Relaxed structures: Hf2Nb3N5

Hydrostatic pressure was applied to Hf2Nb3N5. The atoms and the lattice relaxed at each pressure.

Hf2Nb3N5 (R-3m), unstable to distortion according to a learned potential, relaxed in r2SCAN:
{"group": "R-3m", "cell": {"a": 3.153, "c": 38.642}, "sites": [["Hf", "6c", 0, 0, 0.0996], ["N", "3a", 0, 0, 0], ["N", "6c", 0, 0, 0.2013], ["N", "6c", 0, 0, 0.3999], ["Nb", "3b", 0, 0, 0.5], ["Nb", "6c", 0, 0, 0.3007]]}

Hf2Nb3N5 (R-3m), at 5 GPa, relaxed in r2SCAN:
{"group": "R-3m", "cell": {"a": 3.137, "c": 38.423}, "sites": [["Hf", "6c", 0, 0, 0.0996], ["N", "3a", 0, 0, 0], ["N", "6c", 0, 0, 0.2012], ["N", "6c", 0, 0, 0.3999], ["Nb", "3b", 0, 0, 0.5], ["Nb", "6c", 0, 0, 0.3006]]}

Hf2Nb3N5 (R-3m), at 5 GPa, relaxed in PBEsol:
{"group": "R-3m", "cell": {"a": 3.119, "c": 38.093}, "sites": [["Hf", "6c", 0, 0, 0.0996], ["N", "3a", 0, 0, 0], ["N", "6c", 0, 0, 0.2007], ["N", "6c", 0, 0, 0.3994], ["Nb", "3b", 0, 0, 0.5], ["Nb", "6c", 0, 0, 0.3008]]}

Hf2Nb3N5 (R-3m), at 10 GPa, relaxed in r2SCAN:
{"group": "R-3m", "cell": {"a": 3.122, "c": 38.217}, "sites": [["Hf", "6c", 0, 0, 0.0996], ["N", "3a", 0, 0, 0], ["N", "6c", 0, 0, 0.2012], ["N", "6c", 0, 0, 0.3998], ["Nb", "3b", 0, 0, 0.5], ["Nb", "6c", 0, 0, 0.3006]]}

Hf2Nb3N5 (R-3m), at 10 GPa, relaxed in PBEsol:
{"group": "R-3m", "cell": {"a": 3.104, "c": 37.911}, "sites": [["Hf", "6c", 0, 0, 0.0995], ["N", "3a", 0, 0, 0], ["N", "6c", 0, 0, 0.2007], ["N", "6c", 0, 0, 0.3993], ["Nb", "3b", 0, 0, 0.5], ["Nb", "6c", 0, 0, 0.3007]]}

Hf2Nb3N5 (R-3m), at 20 GPa, relaxed in r2SCAN:
{"group": "R-3m", "cell": {"a": 3.094, "c": 37.857}, "sites": [["Hf", "6c", 0, 0, 0.0996], ["N", "3a", 0, 0, 0], ["N", "6c", 0, 0, 0.201], ["N", "6c", 0, 0, 0.3998], ["Nb", "3b", 0, 0, 0.5], ["Nb", "6c", 0, 0, 0.3006]]}
